Crystal record: NdLa (R-3m)

The starting structure is that of Nd (Fm-3m), with half of the Nd replaced by La in one ordered arrangement.

The geometry is from PBE (VASP, 500 eV cutoff) under symmetry constraints. Single-point runs followed with all-electron PBEsol (FLEUR). Values from the machine-learned potential MACE-MPA-0 follow a separate relaxation.

Computing times, on virtual CPUs of a shared server
Method | k-points | One run
PBE (VASP) | 13×13×13 | not given
PBEsol (FLEUR) | 13×13×13 | 45 min on 1 CPU
MACE-MPA-0 | n/a | under 1 s on 1 CPU
One run is the wall time to compute the 2-atom cell from scratch, at fixed geometry with those k-points, plus any analysis of its bands, orbitals and charges, which differs between methods.

The density of states is a broadened average over interpolated bands, and can be 20% or more from the value at the Fermi level itself. PBE: Without U the 4f levels lie too near the Fermi level. PBEsol: The open 4f shell is treated as ordinary bands, which puts it at or too near the Fermi level, so gaps aren't realistic. The Fermi velocity is from interpolated bands, which at times puts it 10 to 20% too low. Bulk NdLa was computed with parallel spins. At its relaxed geometry under PBE, one antiparallel start ends about 185 meV per magnetic atom higher, and no other order was tried.

The crystal is trigonal, R-3m (No. 166, hexagonal axes), with a = 3.682 Å, c = 18.148 Å. Its sites are La 3a (0, 0, 0); Nd 3b (0, 0, 1/2).

Property | PBE | MACE-MPA-0 | PBEsol
Formation energy (eV/atom) | 0.012 | 0.003 | n/a
Spin moment per atom (μB) | 2.07 | n/a | 2.04
Volume per atom (Å³) | 35.50 | 36.23 | n/a
Bulk modulus (GPa) | n/a | 28 | n/a
Density of states at E_F (states/eV per atom) | 2.74 | n/a | 7.86
Mean Fermi velocity (10⁵ m/s) | 2.0 | n/a | 0.7

It has no band gap in PBE, and the states at the Fermi level are mainly Nd f.

At 0 K, MACE-MPA-0 finds no imaginary vibration in a supercell of 64 atoms.